PbCd2S2Se (P3m1)

The starting structure is that of CdS (F-43m), with 1/3 of the S replaced by Se and 1/3 of the Cd replaced by Pb in one ordered arrangement.

Method
Structure relaxed by PBE in the program VASP. Also run on that structure: the hybrid HSE06 (PySCF) and r2SCAN (VASP). Relaxed separately: the machine-learned potential PET-MAD-S 1.6.

Computing times, on virtual CPUs of a shared server
Method | k-points | One run
PBE (VASP) | 7×7×2 | not given
r2SCAN (VASP) | 7×7×2 | not given
HSE06 (PySCF) | 4×4×1 | 33 min on 1 CPU
PET-MAD-S 1.6 | n/a | under 1 s on 1 CPU
One run is the wall time to compute the 6-atom cell from scratch, at fixed geometry with those k-points, plus any analysis of its bands, orbitals and charges, which differs between methods.

A machine-learned potential finds that this structure, once disturbed, distorts and gains at least 47 meV per atom. The HSE06 k-mesh misses a band edge, which was reached by a step of 0.13 eV along the PBE bands. Spin-orbit coupling is left out of the properties listed below, though the crystal holds Pb. The formation energy's elemental references include the S8 molecule.

Properties
Property | Method and value
Band gap (eV) | PBE gives 1.20, HSE06 gives 1.80, r2SCAN gives 1.55
Formation energy (eV/atom) | PBE gives −0.516, PET-MAD-S 1.6 gives −0.663
Volume per atom (Å³) | PBE gives 30.53, PET-MAD-S 1.6 gives 29.55
Harmonic-mean electron mass (m_e) | PBE gives 0.260

In PBE the gap is indirect; the valence edge is mainly S p.

Stability
At 0 K, PET-MAD-S 1.6 finds a vibration that is very soft or unstable.

Structure
The crystal is trigonal (P3m1). Its primitive cell in extended XYZ format, in Å:
6
Lattice="4.3305 0 0 -2.1652 3.7503 0 0 0 11.279" pbc="T T T"
S 2.165 1.25 6.292
S 0 2.5 10.596
Se 0 0 2.795
Cd 0 0 0.08
Cd 2.165 1.25 3.689
Pb 0 2.5 7.565

Pb has 4 S at 2.81 to 3.03 Å.